Crystal record: RbTl2Tb3S6 (C2/m)

RbTl2Tb3S6 was modelled from RbTbS2 (R-3m) by replacing 66.7% of the Rb by Tl in an ordered pattern.

How was it computed?
Structure relaxed by PBEsol in our DFT code. Also run on that structure: the hybrid HSE06 (VASP). Relaxed separately: the machine-learned potential MACE-MPA-0+D3(BJ).

Computing times, on virtual CPUs of a shared AMD EPYC server
Method | k-points | One run
PBEsol (our DFT code) | 6×6×5 | 62 s on 12 CPUs
HISS (our DFT code) | 3×3×2 | 5.5 min on 6 CPUs
HSE06 (VASP) | 3×3×2 | not given
MACE-MPA-0+D3(BJ) | n/a | under 1 s on 1 CPU
One run is the wall time to compute the 12-atom cell from scratch, at fixed geometry with those k-points, plus any analysis of its bands, orbitals and charges, which differs between methods.

Spin-orbit coupling is left out of the properties listed below, though the crystal holds Tl. The formation energy's elemental references include the S8 molecule. PBEsol: Without U the 4f levels lie too near the Fermi level. HSE06: An open 4f shell can settle in one of several states. The spins were started parallel, and another order may lie lower.

Where are the atoms?
The crystal is monoclinic (C2/m). Its primitive cell in extended XYZ format, in Å:
12
Lattice="0.0005 -6.9223 0.0001 5.9951 3.4607 0.0001 -1.9983 1.1537 7.4139" pbc="T T T"
S 0.017 -0.01 5.181
S 3.997 0.02 5.179
S 1.981 -3.472 5.179
S 0 -2.328 2.235
S 3.98 -2.298 2.233
S 2.016 1.164 2.235
Rb 0 0 0
Tl 3.997 -0.001 0
Tl 1.999 -3.461 0
Tb 1.999 -1.154 3.707
Tb 0.001 -4.614 3.707
Tb 3.996 2.307 3.707

What does the calculation predict?
Method | Band gap (eV) | Formation energy (eV/atom) | Spin moment per atom (μB) | Volume per atom (Å³)
PBEsol | 0.17 | −1.623 | 1.50 | 25.64
HSE06 | 2.35 | n/a | 1.50 | n/a
MACE-MPA-0+D3(BJ) | n/a | −1.742 | n/a | 26.07

The PBEsol gap is so narrow that the bands may be crossed or inverted. r2SCAN in our DFT code has no result, as it didn't converge within the allowed steps.

What is known of its stability?
At 0 K, MACE-MPA-0+D3(BJ) finds no imaginary vibration in a supercell of 48 atoms.